Relaxed structures: TaN

Films of TaN with (10-10) faces were cut to different thicknesses. Each has the bulk's composition, and bare surfaces. The in-plane lattice was held at the bulk's, and all atoms relaxed.

The (10-10) surface of TaN (P-62m), 7.5 Å film, relaxed in PBE (VASP):
10
Lattice="5.2305 0 0 0 2.9244 0 0 0 19.0397" pbc="T T F"
Ta 2.726 1.462 6.703
N 4.191 0 6.793
N 1.542 0 7.666
Ta 5.226 1.462 8.025
Ta 2.567 0 9.52
N 4.625 0 9.52
Ta 5.226 1.462 11.015
N 1.542 0 11.374
N 4.191 0 12.246
Ta 2.726 1.462 12.337

The (10-10) surface of TaN (P-62m), 12.1 Å film, relaxed in PBE (VASP):
16
Lattice="5.2305 0 0 0 2.9244 0 0 0 23.5695" pbc="T T F"
Ta 2.724 1.462 6.678
N 4.186 0 6.799
N 1.55 0 7.67
Ta 0.002 1.462 8.033
Ta 2.594 0 9.495
N 4.649 0 9.534
Ta 5.222 1.462 11.044
N 1.585 0 11.281
N 4.2 0 12.288
Ta 2.607 1.462 12.526
N 2.034 0 14.035
Ta 5.209 0 14.074
Ta 2.617 1.462 15.537
N 4.165 0 15.899
N 1.571 0 16.77
Ta 0.108 1.462 16.891

The (10-10) surface of TaN (P-62m), 16.6 Å film, relaxed in PBE (VASP):
22
Lattice="5.2305 0 0 0 2.9244 0 0 0 28.0993" pbc="T T F"
Ta 2.729 1.462 6.682
N 4.192 0 6.794
N 1.555 0 7.672
Ta 0.006 1.462 8.031
Ta 2.596 0 9.498
N 4.649 0 9.533
Ta 5.224 1.462 11.038
N 1.585 0 11.289
N 4.196 0 12.276
Ta 2.606 1.462 12.536
N 2.046 0 14.05
Ta 5.224 0 14.05
Ta 2.606 1.462 15.563
N 4.196 0 15.823
N 1.585 0 16.811
Ta 5.224 1.462 17.061
Ta 2.596 0 18.601
N 4.649 0 18.566
Ta 0.006 1.462 20.069
N 1.555 0 20.427
N 4.192 0 21.305
Ta 2.729 1.462 21.417
